Orthorhombic Li2ScInS4 from first principles

This crystal was modelled from AgInS2 (I-42d) by making a 2 + 2 superlattice of In and Sc (001) planes, then replacing Ag by Li.

VASP relaxed the cell in HSE06, with PBE PAW potentials (Li_sv, S, Sc_sv, In_d), a 520 eV cutoff, Gaussian smearing of 0.02 eV, 25% exact exchange screened at 0.2 1/Å, and energies, forces and stresses corrected to twice the k-points along each axis by r2SCAN's change. A copy was also relaxed with r2SCAN (VASP) and the machine-learned potential MACE-MPA-0.

Computing times, on virtual CPUs of a shared Intel Xeon server
Method | k-points | One run
HSE06 (VASP) | 3×3×1 | 5.7 min on 8 CPUs
r2SCAN (VASP) | 5×5×2 | 4.6 min on 6 CPUs
sX-LDA (VASP) | 3×3×1 | 6.1 min on 6 CPUs
MACE-MPA-0 | n/a | under 1 s on 1 CPU
One run is the wall time to compute the 16-atom cell from scratch, at fixed geometry with those k-points, plus any analysis of its bands, orbitals and charges, which differs between methods. Semilocal runs correct the energies, forces and stresses of HSE06 (VASP) for a coarse k-mesh, and a single run's time leaves them out.

The formation energy's elemental references include the S8 molecule. The HSE06 k-mesh is coarse, which can put its gap about 0.1 eV off.

{"space_group": "P2221 (No. 17)", "abc_angstrom": [5.702, 11.253, 5.7], "angles": [90, 90, 90], "sites": [["S", "2a", 0.2446, 0, 0], ["S", "2b", 0.2451, 0.5, 0], ["S", "4e", 0.2488, 0.2498, 0.4999], ["Li", "2d", 0.5, 0.1252, 0.25], ["Li", "2c", 0, 0.3748, 0.25], ["Sc", "2c", 0, 0.1256, 0.75], ["In", "2d", 0.5, 0.6241, 0.25]]}

Property | HSE06 | r2SCAN | MACE-MPA-0
Band gap (eV) | 3.84 | 3.14 | n/a
Formation energy (eV/atom) | −1.408 | −1.489 | −1.276
Volume per atom (Å³) | 22.86 | 22.84 | 23.50
Bulk modulus (GPa) | n/a | n/a | 35
Harmonic-mean electron mass (m_e) | n/a | 0.590 | n/a

In HSE06 the gap is direct; the valence edge is mainly S p.

At 0 K, MACE-MPA-0 finds no imaginary vibration in a supercell of 64 atoms.